Relaxed structures: KLiSe2

In KLiSe2, every K atom was replaced by Na, Rb or Cs. Each began in the structure of KLiSe2, and the atoms and the lattice relaxed within its symmetry.

NaLiSe2 (P63/mmc), unstable to distortion according to a learned potential, relaxed in PBEsol (VASP):
{"group": "P6_3/mmc", "cell": {"a": 4.462, "c": 10.009}, "sites": [["Li", "2a", 0, 0, 0], ["Na", "2c", "1/3", "2/3", 0.25], ["Se", "4f", "1/3", "2/3", 0.6254]]}

RbLiSe2 (P63/mmc), held on the lattice of KLiSe2, relaxed in PBEsol (VASP):
{"group": "P6_3/mmc", "cell": {"a": 4.88, "c": 9.914}, "sites": [["Li", "2a", 0, 0, 0], ["Rb", "2c", "1/3", "2/3", 0.25], ["Se", "4f", "1/3", "2/3", 0.6234]]}
